Relaxed structures: Hf2ZrSe4Te2

Hydrostatic pressure was applied to Hf2ZrSe4Te2. The atoms and the lattice relaxed at each pressure.

Hf2ZrSe4Te2 (P3m1), relaxed in r2SCAN+rVV10 (our DFT code):
{"group": "P3m1", "cell": {"a": 3.826, "c": 19.289}, "sites": [["Hf", "1a", 0, 0, 0.0003], ["Hf", "1a", 0, 0, 0.3429], ["Se", "1b", "1/3", "2/3", 0.0796], ["Se", "1b", "1/3", "2/3", 0.4196], ["Se", "1c", "2/3", "1/3", 0.5785], ["Se", "1c", "2/3", "1/3", 0.9211], ["Te", "1b", "1/3", "2/3", 0.7543], ["Te", "1c", "2/3", "1/3", 0.2471], ["Zr", "1a", 0, 0, 0.6565]]}

Hf2ZrSe4Te2 (P3m1), relaxed in rev-vdW-DF2 (VASP):
{"group": "P3m1", "cell": {"a": 3.798, "c": 19.169}, "sites": [["Hf", "1a", 0, 0, 0.0003], ["Hf", "1a", 0, 0, 0.3428], ["Se", "1b", "1/3", "2/3", 0.0816], ["Se", "1b", "1/3", "2/3", 0.4213], ["Se", "1c", "2/3", "1/3", 0.5768], ["Se", "1c", "2/3", "1/3", 0.9191], ["Te", "1b", "1/3", "2/3", 0.7566], ["Te", "1c", "2/3", "1/3", 0.2448], ["Zr", "1a", 0, 0, 0.6568]]}

Hf2ZrSe4Te2 (P3m1), at 1 GPa, relaxed in r2SCAN+rVV10 (our DFT code):
{"group": "P3m1", "cell": {"a": 3.802, "c": 18.918}, "sites": [["Hf", "1a", 0, 0, 0.0003], ["Hf", "1a", 0, 0, 0.3428], ["Se", "1b", "1/3", "2/3", 0.0815], ["Se", "1b", "1/3", "2/3", 0.4213], ["Se", "1c", "2/3", "1/3", 0.5767], ["Se", "1c", "2/3", "1/3", 0.9193], ["Te", "1b", "1/3", "2/3", 0.7564], ["Te", "1c", "2/3", "1/3", 0.245], ["Zr", "1a", 0, 0, 0.6567]]}

Hf2ZrSe4Te2 (P3m1), at 1 GPa, relaxed in rVV10 (our DFT code):
{"group": "P3m1", "cell": {"a": 3.839, "c": 18.966}, "sites": [["Hf", "1a", 0, 0, 0.0002], ["Hf", "1a", 0, 0, 0.343], ["Se", "1b", "1/3", "2/3", 0.0828], ["Se", "1b", "1/3", "2/3", 0.4228], ["Se", "1c", "2/3", "1/3", 0.5756], ["Se", "1c", "2/3", "1/3", 0.9177], ["Te", "1b", "1/3", "2/3", 0.7577], ["Te", "1c", "2/3", "1/3", 0.2436], ["Zr", "1a", 0, 0, 0.6566]]}

Hf2ZrSe4Te2 (P3m1), at 1 GPa, relaxed in rev-vdW-DF2 (VASP):
{"group": "P3m1", "cell": {"a": 3.771, "c": 18.844}, "sites": [["Hf", "1a", 0, 0, 0.0003], ["Hf", "1a", 0, 0, 0.3426], ["Se", "1b", "1/3", "2/3", 0.0834], ["Se", "1b", "1/3", "2/3", 0.423], ["Se", "1c", "2/3", "1/3", 0.5749], ["Se", "1c", "2/3", "1/3", 0.9174], ["Te", "1b", "1/3", "2/3", 0.7587], ["Te", "1c", "2/3", "1/3", 0.2427], ["Zr", "1a", 0, 0, 0.6568]]}

Hf2ZrSe4Te2 (P3m1), at 2 GPa, relaxed in r2SCAN+rVV10 (our DFT code):
{"group": "P3m1", "cell": {"a": 3.782, "c": 18.657}, "sites": [["Hf", "1a", 0, 0, 0.0003], ["Hf", "1a", 0, 0, 0.3427], ["Se", "1b", "1/3", "2/3", 0.0828], ["Se", "1b", "1/3", "2/3", 0.4226], ["Se", "1c", "2/3", "1/3", 0.5755], ["Se", "1c", "2/3", "1/3", 0.918], ["Te", "1b", "1/3", "2/3", 0.758], ["Te", "1c", "2/3", "1/3", 0.2434], ["Zr", "1a", 0, 0, 0.6568]]}

Hf2ZrSe4Te2 (P3m1), at 2 GPa, relaxed in rVV10 (our DFT code):
{"group": "P3m1", "cell": {"a": 3.816, "c": 18.739}, "sites": [["Hf", "1a", 0, 0, 0.0003], ["Hf", "1a", 0, 0, 0.3428], ["Se", "1b", "1/3", "2/3", 0.0841], ["Se", "1b", "1/3", "2/3", 0.4239], ["Se", "1c", "2/3", "1/3", 0.5744], ["Se", "1c", "2/3", "1/3", 0.9166], ["Te", "1b", "1/3", "2/3", 0.7591], ["Te", "1c", "2/3", "1/3", 0.2422], ["Zr", "1a", 0, 0, 0.6566]]}

Hf2ZrSe4Te2 (P3m1), at 2 GPa, relaxed in rev-vdW-DF2 (VASP):
{"group": "P3m1", "cell": {"a": 3.746, "c": 18.615}, "sites": [["Hf", "1a", 0, 0, 0.0004], ["Hf", "1a", 0, 0, 0.3425], ["Se", "1b", "1/3", "2/3", 0.0848], ["Se", "1b", "1/3", "2/3", 0.4244], ["Se", "1c", "2/3", "1/3", 0.5735], ["Se", "1c", "2/3", "1/3", 0.916], ["Te", "1b", "1/3", "2/3", 0.7603], ["Te", "1c", "2/3", "1/3", 0.2412], ["Zr", "1a", 0, 0, 0.6569]]}

Hf2ZrSe4Te2 (P3m1), at 3 GPa, relaxed in r2SCAN+rVV10 (our DFT code):
{"group": "P3m1", "cell": {"a": 3.763, "c": 18.455}, "sites": [["Hf", "1a", 0, 0, 0.0003], ["Hf", "1a", 0, 0, 0.3426], ["Se", "1b", "1/3", "2/3", 0.0839], ["Se", "1b", "1/3", "2/3", 0.4236], ["Se", "1c", "2/3", "1/3", 0.5744], ["Se", "1c", "2/3", "1/3", 0.9169], ["Te", "1b", "1/3", "2/3", 0.7592], ["Te", "1c", "2/3", "1/3", 0.2422], ["Zr", "1a", 0, 0, 0.6569]]}

Hf2ZrSe4Te2 (P3m1), at 3 GPa, relaxed in rVV10 (our DFT code):
{"group": "P3m1", "cell": {"a": 3.794, "c": 18.567}, "sites": [["Hf", "1a", 0, 0, 0.0003], ["Hf", "1a", 0, 0, 0.3428], ["Se", "1b", "1/3", "2/3", 0.0852], ["Se", "1b", "1/3", "2/3", 0.4249], ["Se", "1c", "2/3", "1/3", 0.5733], ["Se", "1c", "2/3", "1/3", 0.9155], ["Te", "1b", "1/3", "2/3", 0.7602], ["Te", "1c", "2/3", "1/3", 0.241], ["Zr", "1a", 0, 0, 0.6567]]}

Hf2ZrSe4Te2 (P3m1), at 3 GPa, relaxed in rev-vdW-DF2 (VASP):
{"group": "P3m1", "cell": {"a": 3.723, "c": 18.437}, "sites": [["Hf", "1a", 0, 0, 0.0004], ["Hf", "1a", 0, 0, 0.3424], ["Se", "1b", "1/3", "2/3", 0.0859], ["Se", "1b", "1/3", "2/3", 0.4255], ["Se", "1c", "2/3", "1/3", 0.5724], ["Se", "1c", "2/3", "1/3", 0.9149], ["Te", "1b", "1/3", "2/3", 0.7616], ["Te", "1c", "2/3", "1/3", 0.2399], ["Zr", "1a", 0, 0, 0.6571]]}
